Relaxed structures: MgZrPd2

In MgZrPd2, a fraction x of the Zr atoms was replaced by Ti. Every composition used one cell of 12 atoms with 3 of these sites, and the atoms and the lattice relaxed.

MgZrPd2 (I4/mmm), relaxed in r2SCAN (our DFT code):
{"group": "I4/mmm", "cell": {"a": 4.608, "c": 6.521}, "sites": [["Mg", "2a", 0, 0, 0], ["Pd", "4d", 0, 0.5, 0.25], ["Zr", "2b", 0, 0, 0.5]]}

MgZrPd2 (I4/mmm), relaxed in PBEsol (our DFT code):
{"group": "I4/mmm", "cell": {"a": 4.577, "c": 6.479}, "sites": [["Mg", "2a", 0, 0, 0], ["Pd", "4d", 0, 0.5, 0.25], ["Zr", "2b", 0, 0, 0.5]]}

MgZrPd2 (I4/mmm), relaxed in BEEF-vdW (VASP):
{"group": "I4/mmm", "cell": {"a": 4.662, "c": 6.596}, "sites": [["Mg", "2a", 0, 0, 0], ["Pd", "4d", 0, 0.5, 0.25], ["Zr", "2b", 0, 0, 0.5]]}

MgZrPd2 (started in I4/mmm), relaxed in HSE06 (our DFT code):
{"group": "Immm", "cell": {"a": 4.607, "b": 4.608, "c": 6.522}, "sites": [["Mg", "2a", 0, 0, 0], ["Pd", "4j", 0, 0.5, 0.2501], ["Zr", "2c", 0, 0, 0.5]]}

Mg3Zr2TiPd6 (Immm), relaxed in PBEsol (our DFT code):
{"group": "Immm", "cell": {"a": 4.528, "b": 6.409, "c": 13.584}, "sites": [["Mg", "2d", 0, 0.5, 0], ["Mg", "4j", 0, 0.5, 0.3306], ["Pd", "4h", 0, 0.2651, 0.5], ["Pd", "8l", 0, 0.2409, 0.1615], ["Ti", "2a", 0, 0, 0], ["Zr", "4i", 0, 0, 0.3355]]}

Mg3Zr2TiPd6 (Immm), relaxed in BEEF-vdW (VASP):
{"group": "Immm", "cell": {"a": 4.614, "b": 6.531, "c": 13.837}, "sites": [["Mg", "2d", 0, 0.5, 0], ["Mg", "4j", 0, 0.5, 0.3313], ["Pd", "4h", 0, 0.2634, 0.5], ["Pd", "8l", 0, 0.2421, 0.162], ["Ti", "2a", 0, 0, 0], ["Zr", "4i", 0, 0, 0.3351]]}

Mg3Zr2TiPd6 (Immm), relaxed in HSE06 (our DFT code):
{"group": "Immm", "cell": {"a": 4.557, "b": 6.452, "c": 13.666}, "sites": [["Mg", "2d", 0, 0.5, 0], ["Mg", "4j", 0, 0.5, 0.3316], ["Pd", "4h", 0, 0.2641, 0.5], ["Pd", "8l", 0, 0.2415, 0.1615], ["Ti", "2a", 0, 0, 0], ["Zr", "4i", 0, 0, 0.3351]]}

Mg3ZrTi2Pd6 (Immm), relaxed in PBEsol (our DFT code):
{"group": "Immm", "cell": {"a": 4.48, "b": 6.343, "c": 13.428}, "sites": [["Mg", "2b", 0, 0.5, 0.5], ["Mg", "4j", 0, 0.5, 0.1651], ["Pd", "4g", 0, 0.236, 0], ["Pd", "8l", 0, 0.2566, 0.3294], ["Ti", "4i", 0, 0, 0.1686], ["Zr", "2c", 0, 0, 0.5]]}

Mg3ZrTi2Pd6 (Immm), relaxed in HSE06 (our DFT code):
{"group": "Immm", "cell": {"a": 4.508, "b": 6.378, "c": 13.511}, "sites": [["Mg", "2b", 0, 0.5, 0.5], ["Mg", "4j", 0, 0.5, 0.1658], ["Pd", "4g", 0, 0.2366, 0], ["Pd", "8l", 0, 0.2563, 0.3295], ["Ti", "4i", 0, 0, 0.1682], ["Zr", "2c", 0, 0, 0.5]]}

MgTiPd2 (Immm), relaxed in r2SCAN (our DFT code):
{"group": "Immm", "cell": {"a": 4.463, "b": 4.463, "c": 6.279}, "sites": [["Mg", "2a", 0, 0, 0], ["Pd", "4j", 0, 0.5, 0.2498], ["Ti", "2c", 0, 0, 0.5]]}

MgTiPd2 (started in Immm), relaxed in PBEsol (our DFT code):
{"group": "I4/mmm", "cell": {"a": 4.438, "c": 6.244}, "sites": [["Mg", "2a", 0, 0, 0], ["Pd", "4d", 0, 0.5, 0.25], ["Ti", "2b", 0, 0, 0.5]]}

MgTiPd2 (Immm), relaxed in HSE06 (our DFT code):
{"group": "Immm", "cell": {"a": 4.462, "b": 4.462, "c": 6.279}, "sites": [["Mg", "2a", 0, 0, 0], ["Pd", "4j", 0, 0.5, 0.2499], ["Ti", "2c", 0, 0, 0.5]]}
